Relaxed structures: CaBe2Ge2

Films of CaBe2Ge2 with (100) faces were cut to different thicknesses. Each has the bulk's composition, and bare surfaces. The in-plane lattice was held at the bulk's, and all atoms relaxed.

CaBe2Ge2 (P4/nmm), relaxed in LDA (VASP):
{"group": "P4/nmm", "origin": 2, "cell": {"a": 3.943, "c": 9.659}, "sites": [["Be", "2b", 0.25, 0.75, 0.5], ["Be", "2c", 0.25, 0.25, 0.865], ["Ca", "2c", 0.25, 0.25, 0.2536], ["Ge", "2a", 0.25, 0.75, 0], ["Ge", "2c", 0.25, 0.25, 0.6328]]}

The (100) surface of CaBe2Ge2 (P4/nmm), 3.9 Å film, relaxed in LDA (VASP):
10
Lattice="3.9428 0 0 0 9.6578 0 0 0 14.9671" pbc="T T F"
Ge 0 9.648 6.349
Be 1.971 1.206 6.521
Ge 1.971 3.417 6.538
Ca 1.971 7.466 6.471
Be 0 4.609 6.973
Be 1.971 5.049 7.994
Ge 0 6.24 8.43
Be 0 8.452 8.447
Ca 0 2.192 8.496
Ge 1.971 0.01 8.618

The (100) surface of CaBe2Ge2 (P4/nmm), 5.9 Å film, relaxed in LDA (VASP):
15
Lattice="3.9428 0 0 0 9.6578 0 0 0 16.9342" pbc="T T F"
Ge 0 9.638 6.3
Be 1.971 1.282 6.439
Ge 1.971 3.583 6.457
Ca 1.971 7.331 6.502
Be 0 4.644 6.844
Ge 1.971 0.064 8.467
Ca 0 2.278 8.467
Be 1.971 4.824 8.467
Ge 0 6.23 8.467
Be 0 8.485 8.467
Be 0 4.644 10.09
Ca 1.971 7.331 10.432
Be 1.971 1.282 10.495
Ge 1.971 3.583 10.477
Ge 0 9.638 10.634

The (100) surface of CaBe2Ge2 (P4/nmm), 7.9 Å film, relaxed in LDA (VASP):
20
Lattice="3.9428 0 0 0 9.6578 0 0 0 18.9013" pbc="T T F"
Ge 1.971 3.624 6.441
Ge 0 9.631 6.375
Be 1.971 1.375 6.457
Ca 1.971 7.153 6.528
Be 0 4.671 6.811
Ge 1.971 0.031 8.366
Ca 0 2.378 8.467
Be 1.971 4.811 8.473
Ge 0 6.152 8.483
Be 0 8.383 8.454
Be 1.971 1.275 10.447
Ge 1.971 3.506 10.418
Be 0 4.847 10.429
Ca 1.971 7.279 10.435
Ge 0 9.627 10.535
Be 1.971 4.986 12.09
Ca 0 2.505 12.373
Be 0 8.283 12.444
Ge 1.971 0.027 12.526
Ge 0 6.033 12.46
